Relaxed structures: Fe

In pure Fe, a fraction x of the Fe atoms was replaced by Ni. Every composition used one cell of 4 atoms, and the atoms and the lattice relaxed.

Fe3Ni (Pm-3m), spin-polarized, unstable to distortion according to a learned potential, relaxed in PBE (GPAW):
{"group": "Pm-3m", "cell": {"a": 3.601}, "sites": [["Fe", "3c", 0, 0.5, 0.5], ["Ni", "1a", 0, 0, 0]]}
